Relaxed structures: Mg2Y3Au2AgIn

Films of Mg2Y3Au2AgIn with (110) faces were cut to different thicknesses. Each has the bulk's composition, and bare surfaces. Indices refer to the conventional cell of the ordered crystal (Amm2). On the hexagonal axes of the simpler crystal in which Mg and In aren't told apart, (110) is of the type {10-12}. The in-plane lattice was held at the bulk's, and all atoms relaxed.

Mg2Y3Au2AgIn (Amm2), relaxed in PBEsol:
{"group": "Amm2", "cell": {"a": 4.1, "b": 12.953, "c": 7.534}, "sites": [["Ag", "2b", 0.5, 0, 0.4082], ["Au", "4d", 0, 0.1689, 0.9231], ["In", "2a", 0, 0, 0.6644], ["Mg", "4d", 0, 0.1245, 0.2935], ["Y", "2b", 0.5, 0, 0.9962], ["Y", "4e", 0.5, 0.2046, 0.6265]]}

The (110) surface of Mg2Y3Au2AgIn (Amm2), 3.8 Å film, relaxed in r2SCAN:
18
Lattice="13.7995 0.0002 0 -0.0001 7.6721 0 0 0 16.487" pbc="T T F"
Mg 2.212 5.314 6.5
Au 2.747 0.34 6.78
Y 9.944 6.997 7.043
In 0.705 2.565 7.138
Ag 7.155 0.776 7.501
Y 7.536 3.816 7.542
Mg 12.821 5.575 7.477
Au 12.29 0.672 8.054
Y 3.943 2.674 8.16
Y 4.736 6.511 8.321
Au 10.19 4.508 8.434
Y 1.145 7.653 8.945
Mg 9.659 1.738 9.012
Ag 1.526 4.612 8.985
In 7.973 6.401 9.348
Y 12.535 3.161 9.445
Au 5.929 4.177 9.703
Mg 6.463 1.478 9.985

The (110) surface of Mg2Y3Au2AgIn (Amm2), 3.8 Å film, relaxed in PBEsol:
18
Lattice="13.6838 0.0003 0 -0.0001 7.609 0 0 0 16.487" pbc="T T F"
Mg 2.214 5.306 6.494
Au 2.725 0.385 6.81
Y 9.848 6.932 7.031
In 0.67 2.493 7.124
Ag 7.137 0.745 7.537
Y 7.463 3.759 7.526
Mg 12.705 5.523 7.498
Au 12.181 0.66 8.072
Y 3.878 2.69 8.191
Y 4.728 6.494 8.291
Au 10.11 4.464 8.415
Ag 1.47 4.55 8.948
Mg 9.585 1.717 8.991
Y 1.146 7.566 8.962
In 7.936 6.298 9.361
Y 12.443 3.128 9.456
Au 5.879 4.19 9.674
Mg 6.387 1.5 9.99

The (110) surface of Mg2Y3Au2AgIn (Amm2), 5.8 Å film, relaxed in r2SCAN:
27
Lattice="13.7995 0.0002 0 -0.0001 7.6721 0 0 0 18.4045" pbc="T T F"
Mg 2.266 5.347 6.825
Y 9.969 6.786 6.766
Au 2.716 0.428 6.89
Ag 7.317 0.879 7.262
In 0.674 2.494 7.315
Y 7.454 3.91 7.474
Mg 12.8 5.28 7.651
Au 12.305 0.549 7.88
Y 4.948 6.778 8.287
Mg 9.675 1.716 8.51
Y 3.823 2.771 8.539
Au 10.207 4.458 8.533
Ag 1.184 4.551 9.206
In 8.086 6.599 9.2
Y 1.186 7.594 9.202
Mg 6.498 1.717 9.891
Y 12.347 2.77 9.866
Au 5.967 4.458 9.867
Y 11.223 6.778 10.115
Au 3.868 0.549 10.523
Mg 3.373 5.28 10.753
Y 8.722 3.911 10.928
Ag 8.857 0.88 11.138
In 1.699 2.493 11.091
Au 13.455 0.427 11.514
Mg 0.095 5.343 11.583
Y 6.204 6.786 11.635

The (110) surface of Mg2Y3Au2AgIn (Amm2), 5.8 Å film, relaxed in PBEsol:
27
Lattice="13.6838 0.0003 0 -0.0001 7.609 0 0 0 18.4045" pbc="T T F"
Mg 2.271 5.311 6.842
Y 9.879 6.73 6.776
Au 2.719 0.452 6.932
Ag 7.247 0.868 7.276
In 0.661 2.445 7.324
Y 7.388 3.881 7.497
Mg 12.697 5.246 7.652
Au 12.2 0.543 7.88
Y 4.921 6.721 8.309
Mg 9.598 1.702 8.5
Au 10.114 4.427 8.522
Y 3.789 2.751 8.56
Ag 1.175 4.484 9.206
In 8.019 6.547 9.199
Y 1.175 7.511 9.206
Y 12.246 2.75 9.844
Mg 6.44 1.703 9.9
Au 5.925 4.429 9.877
Y 11.114 6.72 10.091
Au 3.839 0.543 10.522
Mg 3.341 5.246 10.752
Y 8.653 3.882 10.905
Ag 8.791 0.869 11.123
In 1.692 2.443 11.082
Au 13.311 0.453 11.476
Mg 0.069 5.308 11.566
Y 6.16 6.731 11.623

The (110) surface of Mg2Y3Au2AgIn (Amm2), 7.7 Å film, relaxed in r2SCAN:
36
Lattice="13.7995 0.0002 0 -0.0001 7.6721 0 0 0 20.3219" pbc="T T F"
Au 2.555 0.436 6.823
Mg 2.027 5.367 6.772
Y 9.993 6.802 6.789
Ag 7.423 0.804 7.176
In 0.58 2.56 7.221
Y 7.521 3.863 7.427
Mg 12.782 5.303 7.649
Au 12.287 0.538 7.986
Y 4.865 6.793 8.121
Y 3.764 2.761 8.505
Au 10.219 4.46 8.543
Mg 9.741 1.719 8.557
Y 1.185 0.005 9.236
In 7.998 6.472 9.156
Ag 1.117 4.565 9.251
Mg 6.545 1.565 9.675
Au 5.874 4.402 9.726
Y 12.416 2.877 10.022
Y 11.248 6.713 10.299
Au 3.99 0.566 10.595
Mg 3.32 5.401 10.646
Ag 8.748 0.729 11.069
Y 8.68 3.841 11.085
In 1.867 2.636 11.164
Au 13.445 0.624 11.777
Mg 0.124 5.555 11.764
Y 6.101 6.597 11.816
Y 5 2.957 12.2
Au 11.377 4.374 12.335
Mg 10.882 1.467 12.671
Y 2.344 0.027 12.894
Ag 2.442 4.64 13.145
In 9.285 6.396 13.1
Mg 7.837 1.531 13.549
Y 13.671 2.966 13.532
Au 7.31 4.273 13.498

The (110) surface of Mg2Y3Au2AgIn (Amm2), 7.7 Å film, relaxed in PBEsol:
36
Lattice="13.6838 0.0003 0 -0.0001 7.609 0 0 0 20.3219" pbc="T T F"
Mg 2.049 5.341 6.787
Y 9.905 6.737 6.83
Au 2.561 0.465 6.857
Ag 7.356 0.78 7.213
In 0.558 2.51 7.243
Y 7.456 3.831 7.456
Mg 12.675 5.282 7.685
Au 12.186 0.526 8.009
Y 4.841 6.741 8.146
Y 3.74 2.749 8.509
Mg 9.656 1.697 8.59
Au 10.121 4.427 8.571
Ag 1.121 4.507 9.228
In 7.936 6.407 9.186
Y 1.179 7.605 9.239
Mg 6.489 1.56 9.693
Au 5.838 4.376 9.751
Y 12.319 2.856 10.007
Y 11.147 6.66 10.314
Au 3.944 0.572 10.57
Mg 3.293 5.364 10.628
Ag 8.661 0.703 11.093
In 1.846 2.603 11.135
Y 8.603 3.801 11.082
Au 13.345 0.623 11.75
Mg 0.126 5.501 11.731
Y 6.042 6.554 11.812
Y 4.941 2.937 12.174
Au 11.28 4.33 12.311
Mg 10.79 1.477 12.636
Y 2.326 0.026 12.865
Ag 2.426 4.584 13.108
In 9.224 6.314 13.077
Mg 7.733 1.536 13.534
Y 13.561 2.933 13.49
Au 7.221 4.27 13.463
